Relaxed structures: PbSiGe2

Films of PbSiGe2 with (11-20) faces were cut to different thicknesses. Each has the bulk's composition, and bare surfaces. Indices refer to the conventional cell of the ordered crystal (R3m). On the cubic axes of the simpler crystal in which Si and Pb aren't told apart, (11-20) is of the type {110}. The in-plane lattice was held at the bulk's, and all atoms relaxed.

The (11-20) surface of PbSiGe2 (R3m), 10.4 Å film, relaxed in PBEsol (GPAW):
20
Lattice="7.3309 0.0007 0 -2.3701 6.8186 0 0 0 21.3361" pbc="T T F"
Ge -0.972 6.282 5.896
Ge 3.407 2.415 6.454
Pb 5.868 3.705 6.754
Si 3.35 0.091 7.167
Pb -2.218 6.75 8.398
Ge 0.298 2.633 8.466
Si 2.619 3.26 8.617
Ge 2.489 5.744 8.654
Ge 3.599 2.376 10.668
Pb -1.143 3.29 10.668
Ge -0.913 5.987 10.668
Si 1.406 6.712 10.668
Si 2.619 3.26 12.719
Ge 2.489 5.744 12.682
Ge 0.298 2.633 12.87
Pb -2.218 6.75 12.938
Si 3.35 0.091 14.169
Pb 5.868 3.705 14.582
Ge 3.407 2.415 14.882
Ge -0.972 6.282 15.44
